Relaxed structures: Al4B3As7

In Al4B3As7, one B atom in 6 (site 2 of 2) was replaced by Si, Zn or Sn. All runs used one cell of 28 atoms, in which the atoms and the lattice relaxed.

Al4B3As7 (Imm2), relaxed in PBEsol:
{"group": "Imm2", "cell": {"a": 3.686, "b": 25.894, "c": 5.428}, "sites": [["Al", "4d", 0, 0.0717, 0.998], ["Al", "4d", 0, 0.2148, 0.0044], ["As", "2a", 0, 0, 0.2871], ["As", "4d", 0, 0.1428, 0.2934], ["As", "4d", 0, 0.2975, 0.2238], ["As", "4d", 0, 0.4317, 0.2103], ["B", "2b", 0, 0.5, 0.9985], ["B", "4d", 0, 0.3634, 0.0022]]}

Si substituting for B (site 2 of 2) in Al4B3As7 (Imm2), 1 in 6, relaxed in r2SCAN:
28
Lattice="-3.8107 0 -5.4073 -3.8111 0 5.4076 1.9054 13.0984 2.7037" pbc="T T T"
B -1.905 3.701 -2.7
Al -1.905 7.512 -2.701
Al -1.921 11.162 -2.701
Si -1.904 0 -2.599
As -3.807 3.772 -1.601
As -4.021 0 -1.452
As -3.813 7.772 -1.228
Al -3.796 1.944 0.002
Al -0.016 1.936 0.003
Al -3.812 5.629 -0.006
Al 0.001 5.586 0.003
B 0.001 9.397 0.004
B -3.812 9.496 -0.018
As -1.902 9.326 1.103
As -1.905 1.799 1.537
As -5.717 1.993 1.486
As -1.908 5.327 1.476
As -5.714 5.395 1.482
B -1.905 0 2.683
B -1.906 3.602 2.686
Al -1.906 7.469 2.698
Al -1.89 11.154 2.706
As -3.815 3.755 3.804
As -3.599 0 3.954
As -3.809 7.704 4.185
As -3.812 11.105 4.189
As 0 11.299 4.241
As -1.91 9.344 6.507

Si substituting for B (site 2 of 2) in Al4B3As7 (Imm2), 1 in 6, relaxed in PBEsol:
28
Lattice="-3.787 0 -5.4086 -3.7876 0 5.4089 1.8935 13.0513 2.7043" pbc="T T T"
B -1.892 3.681 -2.699
Al -1.915 11.111 -2.699
Si -1.892 0 -2.596
As -3.785 3.767 -1.618
As -4.008 0 -1.445
As -3.791 7.769 -1.228
Al -3.767 1.95 0.005
Al -0.021 1.94 0.006
Al -3.789 5.621 -0.015
B 0.001 9.37 0.005
B -3.789 9.475 -0.016
As -1.891 9.284 1.087
As -5.682 1.993 1.491
As -1.898 5.282 1.477
As -5.677 5.361 1.487
As -1.894 1.786 1.555
B -1.893 0 2.688
B -1.895 3.576 2.688
Al -1.896 7.43 2.69
Al -5.679 7.482 2.702
Al -1.873 11.102 2.709
As -3.79 3.746 3.789
As -3.565 0 3.961
As -3.784 7.69 4.191
As -3.788 11.059 4.195
As 0 11.265 4.259
Al -3.786 5.57 5.407
As -1.897 9.305 6.493

Zn substituting for B (site 2 of 2) in Al4B3As7 (Imm2), 1 in 6, relaxed in r2SCAN:
28
Lattice="-3.7355 0 -5.4495 -3.7381 0 5.4512 1.8678 13.2582 2.7247" pbc="T T T"
B -5.604 0 -2.695
Zn -1.869 0 -2.703
As -3.728 3.824 -1.603
As -3.933 0 -1.408
As -3.741 7.88 -1.235
Al -3.76 1.957 -0.004
Al -3.744 5.712 -0.034
B -3.741 9.622 -0.034
As -1.86 9.435 1.121
As -5.606 2.091 1.53
As -1.874 5.378 1.49
As -5.601 5.52 1.515
As -1.868 1.809 1.571
B -1.873 3.637 2.69
B -5.603 3.798 2.68
Al -1.877 7.546 2.69
Al -5.598 7.636 2.709
Al -5.584 11.319 2.724
Al -1.892 11.301 2.721
As -3.746 3.782 3.843
As -3.539 0 4.037
As -3.733 7.738 4.24
As -3.738 11.167 4.255
As 0 11.449 4.296
Al -3.716 1.939 5.448
Al -3.73 5.622 5.434
B -3.735 9.461 5.405
As -1.879 9.476 6.568

Zn substituting for B (site 2 of 2) in Al4B3As7 (Imm2), 1 in 6, relaxed in PBEsol:
28
Lattice="-3.7082 0 -5.4536 -3.7117 0 5.4561 1.8541 13.2127 2.7268" pbc="T T T"
B -5.563 0 -2.701
Zn -1.856 0 -2.696
As -3.703 3.817 -1.618
As -3.91 0 -1.412
As -3.717 7.882 -1.236
Al -3.734 1.959 -0.005
Al -3.721 5.707 -0.047
B -3.715 9.605 -0.033
As -1.849 9.396 1.108
As -5.566 2.082 1.549
As -1.863 5.331 1.491
As -5.558 5.492 1.527
As -1.854 1.793 1.586
B -1.861 3.608 2.694
B -5.563 3.782 2.691
Al -1.866 7.506 2.68
Al -5.554 7.613 2.706
Al -5.544 11.275 2.726
Al -1.879 11.253 2.722
As -3.718 3.768 3.832
As -3.508 0 4.036
As -3.704 7.721 4.253
As -3.711 11.131 4.276
As 0 11.42 4.313
Al -3.7 5.6 5.433
B -3.709 9.43 5.418
Al -3.69 1.938 5.453
As -1.864 9.444 6.559

Sn substituting for B (site 2 of 2) in Al4B3As7 (Imm2), 1 in 6, relaxed in r2SCAN:
28
Lattice="-3.8483 0 -5.4231 -3.8484 0 5.4231 1.9242 13.2475 2.7116" pbc="T T T"
B -5.77 0 -2.706
Al -1.923 7.635 -2.707
Al -1.942 11.242 -2.71
Sn -1.921 0 -2.6
As -3.829 3.845 -1.623
As -4.211 0 -1.319
As -3.852 7.867 -1.24
Al -3.832 2.024 0
Al -0.017 2.005 0.002
Al 0.001 5.613 0.004
Al -3.849 5.708 -0.01
B -3.853 9.599 -0.026
As -1.905 9.402 1.089
As -5.775 2.224 1.416
As -1.924 1.814 1.549
As -1.928 5.38 1.471
As -5.771 5.534 1.477
B -1.929 3.648 2.686
B -5.77 3.848 2.698
Al -1.924 7.54 2.701
Al -1.908 11.224 2.712
As -3.868 3.803 3.793
As -3.479 0 4.102
As -3.85 11.024 4.127
As -3.846 7.713 4.188
As 0 11.433 4.261
B -3.846 9.399 5.41
As -1.944 9.445 6.504

Sn substituting for B (site 2 of 2) in Al4B3As7 (Imm2), 1 in 6, relaxed in PBEsol:
28
Lattice="-3.8237 0 -5.4223 -3.8245 0 5.4227 1.9118 13.1965 2.7111" pbc="T T T"
B -5.733 0 -2.702
Al -1.94 11.188 -2.708
Sn -1.908 0 -2.592
As -3.808 3.839 -1.641
As -4.198 0 -1.304
As -3.83 7.865 -1.24
Al -3.797 2.03 0.001
Al -0.029 2.008 0.003
Al -3.826 5.698 -0.021
B -3.829 9.578 -0.023
As -1.896 9.357 1.07
As -5.739 2.225 1.418
As -1.919 5.332 1.471
As -5.732 5.506 1.483
As -1.912 1.798 1.569
B -1.917 3.618 2.689
B -5.733 3.833 2.701
Al -1.914 7.499 2.69
Al -5.733 7.611 2.711
Al -1.886 11.166 2.712
As -3.842 3.79 3.773
As -3.442 0 4.116
As -3.827 10.972 4.129
As -3.82 7.69 4.194
As 0 11.398 4.28
Al -3.821 5.585 5.422
B -3.821 9.364 5.412
As -1.93 9.407 6.485
